Ba2CaTa3O9 (P-3m1)

Ba2CaTa3O9 was modelled from SrRuO3 (R3m; itself made from BaTiO3 by substitution) by replacing Ru by Ti, then replacing Ti by Ta, then replacing Sr by Ba, then replacing 33.3% of the Ba by Ca in an ordered pattern.

The geometry is from PBEsol (VASP, 520 eV cutoff) under symmetry constraints. Values from the machine-learned potential SevenNet-l3i5 follow a separate relaxation.

Computing times, on virtual CPUs of a shared server
Method | k-points | One run
PBEsol (VASP) | 6×6×4 | 3.8 min on 2 CPUs
SevenNet-l3i5 | n/a | 1.2 s on 1 CPU
One run is the wall time to compute the 15-atom cell from scratch, at fixed geometry with those k-points, plus any analysis of its bands, orbitals and charges, which differs between methods.

The density of states is a broadened average over interpolated bands, and can be 20% or more from the value at the Fermi level itself. The k-mesh alone can make changes of about 3% in the density of states, so its trend here is hardly resolved.

Property | Method and value
Formation energy (eV/atom) | PBEsol gives −2.945, SevenNet-l3i5 gives −2.828
Volume per atom (Å³) | PBEsol gives 13.30, SevenNet-l3i5 gives 13.75
Bulk modulus (GPa) | SevenNet-l3i5 gives 182
Density of states within 0.4 eV of E_F (states/eV per atom) | PBEsol gives 0.23

It has no band gap in PBEsol, and the states at the Fermi level are mainly Ta d.

At 0 K, SevenNet-l3i5 finds it unstable, with imaginary vibration at the zone centre (down to 93i cm⁻¹). Its PBEsol energy of mixing from BaTaO3 and CaTaO3 in the Pm-3m structure is +5 meV/atom.

The crystal is trigonal, P-3m1 (No. 164), with a = 5.737 Å, c = 7.002 Å. Its sites are O 6i (0.1645, 0.3291, 0.328), 3e (0, 1/2, 0); Ca 1a (0, 0, 0); Ba 2d (2/3, 1/3, 0.332); Ta 2d (1/3, 2/3, 0.165), 1b (0, 0, 1/2).